Magnetic moments of CsK2MnF6 (I4/mmm)

The starting structure is that of Cs3TiF6 (I4/mmm), with Ti replaced by Mn, and the Cs on one of its sites replaced by K.

Method
VASP relaxed the atoms and the lattice in PBE+U, with PBE PAW potentials (F, K_sv, Mn_pv, Cs_sv), a 520 eV cutoff, Gaussian smearing of 0.05 eV, U = 3.9 eV on Mn d and 5×5×5 k-points along the computed cell's own vectors. r2SCAN was run once at that geometry, with no U, from the same starting spins. The spins are collinear and spin–orbit coupling is left out, so no moment has an orbital part. An atom's moment is the part within a sphere round it, so the atoms' moments needn't add up to the cell's. In a test, such moments on V to Ni lay typically 0.2 to 0.4 μB from measured ordered moments. In a test, a search of spin orders like the one below ended with antiparallel spins for three in four known antiferromagnets, and with parallel ones for seven in eight ferromagnets.

Computing times, on virtual CPUs of a shared Intel Xeon server
Method | k-points | Work | Runs | Total CPU time
PBE+U (VASP) | 5×5×5 | 1 cell of 10 atoms, relaxed | 6 | 3.6 h
r2SCAN (VASP) | 5×5×5 | 1 cell of 10 atoms, fixed geometry | 1 | 35 min
A total includes any relaxation, mostly from another method's geometry, and further runs for band edges, spin states, other properties or references, whose cells and meshes can differ.

A machine-learned potential finds that the relaxed structure, once disturbed, distorts and gains about 102 meV per atom or more. The PBE+U formation energy is against the pure elements, each relaxed by the same method but with no U on Mn. It includes the fitted corrections of Wang et al. (2021) that the Materials Project uses: −0.462 eV for each F and −1.668 eV for each Mn. In a test on known compounds, such values lay typically 0.05 eV per atom from measured enthalpies, and over 0.18 in one case of ten. It doesn't show whether the crystal is stable against other compounds.

Structure
The crystal is tetragonal, I4/mmm (No. 139), with a = 6.577 Å, c = 9.773 Å. These and the sites are of the conventional cell, and the computed one has 10 atoms.

Element | Site | Position | Spin moment in PBE+U (μB) | Spin moment in r2SCAN (μB)
F | 8h | 0.2040, 0.2040, 0 | −0.01 | 0.01
F | 4e | 0, 0, 0.2161 | 0.05 | 0.06
K | 4d | 0, 1/2, 1/4 | 0.00 | 0.00
Mn | 2a | 0, 0, 0 | 3.82 | 3.74
Cs | 2b | 0, 0, 1/2 | 0.00 | 0.00

Results
Net spin moment of the 10-atom cell: PBE+U gives 4.00 μB, r2SCAN gives 4.00 μB
Formation energy: PBE+U gives −2.887 eV/atom
Volume: PBE+U gives 21.14 Å³ per atom

In PBE+U the state given has parallel spins, and a gap at the computed k-points. Its spins started with sizes of 5 μB on Mn. The crystal was first relaxed from a start with parallel spins, and two other patterns of signs were then tried at that geometry. The first state is the one given. The nearest other had antiparallel spins that cancel, and lay within 1 meV per atom of Mn of it, above or below. So small a difference leaves the true order open. The relaxation kept the symmetry of the atoms and their starting spins. Any distortions of under 0.02 Å were then averaged out.